Relaxed structures: HfSn3O8

One point defect at a time was put into HfSn3O8: O vacancy (site 4 of 4); Sn vacancy (site 1 of 3); Sn vacancy (site 3 of 3). The perfect cell has 24 atoms. Its lattice was held, and the atoms relaxed.

A neutral O vacancy (site 4 of 4) in HfSn3O8 (Pmmm), 24-atom cell, relaxed in PBE (VASP):
{"group": "Cmm2", "cell": {"a": 6.464, "b": 13.735, "c": 6.84}, "sites": [["Hf", "4c", 0.25, 0.25, 0.5009], ["O", "2a", 0, 0, 0.2005], ["O", "2b", 0, 0.5, 0.1883], ["O", "2b", 0, 0.5, 0.8019], ["O", "4e", 0, 0.2496, 0.6929], ["O", "4e", 0, 0.2515, 0.3073], ["O", "8f", 0.2474, 0.1535, 0.998], ["O", "8f", 0.2499, 0.4025, 0.5051], ["Sn", "2a", 0, 0, 0.5046], ["Sn", "2b", 0, 0.5, 0.4955], ["Sn", "4d", 0.2446, 0, 0.994], ["Sn", "4e", 0, 0.2517, 0.0002]]}

A neutral Sn vacancy (site 1 of 3) in HfSn3O8 (Pmmm), 24-atom cell, spin-polarized, relaxed in PBE (VASP):
{"group": "Cmmm", "cell": {"a": 6.464, "b": 13.735, "c": 6.84}, "sites": [["Hf", "4h", 0.2463, 0.5, 0.5], ["O", "4k", 0, 0, 0.3237], ["O", "4l", 0, 0.5, 0.3047], ["O", "8n", 0, 0.2454, 0.1957], ["O", "8p", 0.2322, 0.3984, 0], ["O", "8q", 0.2454, 0.3469, 0.5], ["Sn", "2b", 0, 0.5, 0], ["Sn", "4e", 0.25, 0.25, 0], ["Sn", "4j", 0, 0.2471, 0.5]]}

A neutral Sn vacancy (site 3 of 3) in HfSn3O8 (Pmmm), 24-atom cell, spin-polarized, relaxed in PBE (VASP):
{"group": "Cmmm", "cell": {"a": 6.464, "b": 13.735, "c": 6.84}, "sites": [["Hf", "4f", 0.25, 0.25, 0.5], ["O", "4k", 0, 0, 0.1824], ["O", "4l", 0, 0.5, 0.1927], ["O", "8n", 0, 0.2466, 0.3052], ["O", "8p", 0.246, 0.3465, 0], ["O", "8q", 0.2283, 0.398, 0.5], ["Sn", "2c", 0, 0.5, 0.5], ["Sn", "4g", 0.2463, 0.5, 0], ["Sn", "4i", 0, 0.2474, 0]]}
